Relaxed structures: MoSSe

In MoSSe, one S atom in 8 was replaced by Cl, As or Te. All runs used one cell of 24 atoms, in which the atoms and the lattice relaxed.

Cl substituting for S in MoSSe (P-6m2), 1 in 8, relaxed in PBE+D3(BJ) (VASP):
{"group": "P3m1", "cell": {"a": 6.44, "c": 12.402}, "sites": [["Cl", "1a", 0, 0, 0.1333], ["Mo", "1a", 0, 0, 0.5001], ["Mo", "1b", "1/3", "2/3", 0.9985], ["Mo", "3d", 0.0002, 0.5001, 0.5003], ["Mo", "3d", 0.3409, 0.1704, 0.9986], ["S", "1a", 0, 0, 0.8779], ["S", "3d", 0.0003, 0.5002, 0.1229], ["S", "3d", 0.5012, 0.0024, 0.874], ["Se", "1b", "1/3", "2/3", 0.3633], ["Se", "1b", "1/3", "2/3", 0.6373], ["Se", "3d", 0.3331, 0.1666, 0.6371], ["Se", "3d", 0.3338, 0.1669, 0.3635]]}

As substituting for S in MoSSe (P-6m2), 1 in 8, relaxed in PBE+D3(BJ) (VASP):
{"group": "P3m1", "cell": {"a": 6.459, "c": 12.193}, "sites": [["As", "1a", 0, 0, 0.1395], ["Mo", "1a", 0, 0, 0.4987], ["Mo", "1b", "1/3", "2/3", 0.0014], ["Mo", "3d", 0.3367, 0.1683, 0.0001], ["Mo", "3d", 0.5001, 0.0001, 0.4981], ["S", "1a", 0, 0, 0.8772], ["S", "3d", 0.0032, 0.5016, 0.8744], ["S", "3d", 0.5005, 0.001, 0.1256], ["Se", "1b", "1/3", "2/3", 0.3598], ["Se", "1b", "1/3", "2/3", 0.6369], ["Se", "3d", 0.3318, 0.1659, 0.36], ["Se", "3d", 0.3337, 0.1668, 0.6374]]}

Te substituting for S in MoSSe (P-6m2), 1 in 8, relaxed in PBE+D3(BJ) (VASP):
{"group": "P3m1", "cell": {"a": 6.459, "c": 12.608}, "sites": [["Mo", "1a", 0, 0, 0.5028], ["Mo", "1b", "1/3", "2/3", 0.9942], ["Mo", "3d", 0.0009, 0.5005, 0.504], ["Mo", "3d", 0.3395, 0.1697, 0.9932], ["S", "1a", 0, 0, 0.8754], ["S", "3d", 0.002, 0.501, 0.8709], ["S", "3d", 0.5002, 0.0003, 0.1161], ["Se", "1b", "1/3", "2/3", 0.3686], ["Se", "1b", "1/3", "2/3", 0.6385], ["Se", "3d", 0.3325, 0.1663, 0.6379], ["Se", "3d", 0.336, 0.168, 0.3697], ["Te", "1a", 0, 0, 0.1456]]}
